Relaxed structures: LaCuO3

The amount of As in LaCuO3 was varied, by putting it in place of one Cu atom in cells of 40 and 20 atoms. In each cell the atoms and the lattice relaxed.

LaCuO3 (R-3c), relaxed in PBEsol+U (VASP):
{"group": "R-3c", "cell": {"a": 5.434, "c": 13.029}, "sites": [["Cu", "6b", 0, 0, 0], ["La", "6a", 0, 0, 0.25], ["O", "18e", 0, 0.4545, 0.25]]}

As substituting for Cu in LaCuO3 (R-3c), 12.5% As, relaxed in r2SCAN (our DFT code):
{"group": "R-3", "cell": {"a": 11.033, "c": 13.214}, "sites": [["As", "3a", 0, 0, 0], ["Cu", "3b", 0, 0, 0.5], ["Cu", "9d", 0, 0.5, 0.5], ["Cu", "9e", 0, 0.5, 0], ["La", "6c", 0, 0, 0.2488], ["La", "18f", 0.0105, 0.5096, 0.251], ["O", "18f", 0.0007, 0.2256, 0.2458], ["O", "18f", 0.0074, 0.2771, 0.7458], ["O", "18f", 0.034, 0.1496, 0.9206], ["O", "18f", 0.0679, 0.9002, 0.4171]]}

As substituting for Cu in LaCuO3 (R-3c), 12.5% As, relaxed in PBEsol (our DFT code):
{"group": "R-3", "cell": {"a": 10.99, "c": 13.101}, "sites": [["As", "3a", 0, 0, 0], ["Cu", "3b", 0, 0, 0.5], ["Cu", "9d", 0, 0.5, 0.5], ["Cu", "9e", 0, 0.5, 0], ["La", "6c", 0, 0, 0.2495], ["La", "18f", 0.0112, 0.5103, 0.2509], ["O", "18f", 0.001, 0.2243, 0.2463], ["O", "18f", 0.0071, 0.2783, 0.7454], ["O", "18f", 0.0341, 0.1511, 0.9196], ["O", "18f", 0.0666, 0.899, 0.4174]]}

As substituting for Cu in LaCuO3 (R-3c), 12.5% As, relaxed in r2SCAN+SOC (our DFT code):
{"group": "R-3", "cell": {"a": 11.032, "c": 13.214}, "sites": [["As", "3a", 0, 0, 0], ["Cu", "3b", 0, 0, 0.5], ["Cu", "9d", 0, 0.5, 0.5], ["Cu", "9e", 0, 0.5, 0], ["La", "6c", 0, 0, 0.2489], ["La", "18f", 0.0105, 0.5095, 0.2509], ["O", "18f", 0.0007, 0.2256, 0.2459], ["O", "18f", 0.0073, 0.2771, 0.7459], ["O", "18f", 0.0343, 0.1497, 0.9206], ["O", "18f", 0.0677, 0.9001, 0.4172]]}

As substituting for Cu in LaCuO3 (R-3c), 12.5% As, relaxed in HSE06 (our DFT code):
{"group": "R-3", "cell": {"a": 11.134, "c": 13.139}, "sites": [["As", "3a", 0, 0, 0], ["Cu", "3b", 0, 0, 0.5], ["Cu", "9d", 0, 0.5, 0.5], ["Cu", "9e", 0, 0.5, 0], ["La", "6c", 0, 0, 0.2423], ["La", "18f", 0.0128, 0.5124, 0.2535], ["O", "18f", 0.006, 0.783, 0.7545], ["O", "18f", 0.016, 0.1397, 0.92], ["O", "18f", 0.0209, 0.2895, 0.7457], ["O", "18f", 0.0737, 0.8958, 0.416]]}

As substituting for Cu in LaCuO3 (R-3c), 25% As, relaxed in r2SCAN (our DFT code):
{"group": "R-3", "cell": {"a": 5.533, "c": 26.547}, "sites": [["As", "3a", 0, 0, 0], ["Cu", "3b", 0, 0, 0.5], ["Cu", "6c", 0, 0, 0.2506], ["La", "6c", 0, 0, 0.1291], ["La", "6c", 0, 0, 0.3802], ["O", "18f", 0.002, 0.4487, 0.1247], ["O", "18f", 0.0245, 0.454, 0.6271]]}

As substituting for Cu in LaCuO3 (R-3c), 25% As, relaxed in PBEsol (our DFT code):
{"group": "R-3", "cell": {"a": 5.514, "c": 26.321}, "sites": [["As", "3a", 0, 0, 0], ["Cu", "3b", 0, 0, 0.5], ["Cu", "6c", 0, 0, 0.2509], ["La", "6c", 0, 0, 0.1294], ["La", "6c", 0, 0, 0.3806], ["O", "18f", 0.0014, 0.446, 0.1247], ["O", "18f", 0.0227, 0.4502, 0.6267]]}

As substituting for Cu in LaCuO3 (R-3c), 25% As, relaxed in PBEsol+U (VASP):
{"group": "R-3", "cell": {"a": 5.491, "c": 26.287}, "sites": [["As", "3a", 0, 0, 0], ["Cu", "3b", 0, 0, 0.5], ["Cu", "6c", 0, 0, 0.2503], ["La", "6c", 0, 0, 0.1293], ["La", "6c", 0, 0, 0.3802], ["O", "18f", 0.0021, 0.5522, 0.125], ["O", "18f", 0.0206, 0.5689, 0.6266]]}

As substituting for Cu in LaCuO3 (R-3c), 25% As, relaxed in r2SCAN+SOC (our DFT code):
{"group": "R-3", "cell": {"a": 5.532, "c": 26.548}, "sites": [["As", "3a", 0, 0, 0], ["Cu", "3b", 0, 0, 0.5], ["Cu", "6c", 0, 0, 0.2506], ["La", "6c", 0, 0, 0.1291], ["La", "6c", 0, 0, 0.3802], ["O", "18f", 0.0021, 0.4487, 0.1247], ["O", "18f", 0.0244, 0.4539, 0.6271]]}

As substituting for Cu in LaCuO3 (R-3c), 25% As, relaxed in HSE03 (our DFT code):
{"group": "R-3", "cell": {"a": 5.547, "c": 26.44}, "sites": [["As", "3a", 0, 0, 0], ["Cu", "3b", 0, 0, 0.5], ["Cu", "6c", 0, 0, 0.2508], ["La", "6c", 0, 0, 0.1289], ["La", "6c", 0, 0, 0.3802], ["O", "18f", 0.0046, 0.5599, 0.1251], ["O", "18f", 0.0293, 0.5805, 0.6271]]}

As substituting for Cu in LaCuO3 (R-3c), 25% As, relaxed in HSE06 (our DFT code):
{"group": "R-3", "cell": {"a": 5.545, "c": 26.425}, "sites": [["As", "3a", 0, 0, 0], ["Cu", "3b", 0, 0, 0.5], ["Cu", "6c", 0, 0, 0.2508], ["La", "6c", 0, 0, 0.1288], ["La", "6c", 0, 0, 0.3801], ["O", "18f", 0.0051, 0.4453, 0.1252], ["O", "18f", 0.0297, 0.4492, 0.6271]]}
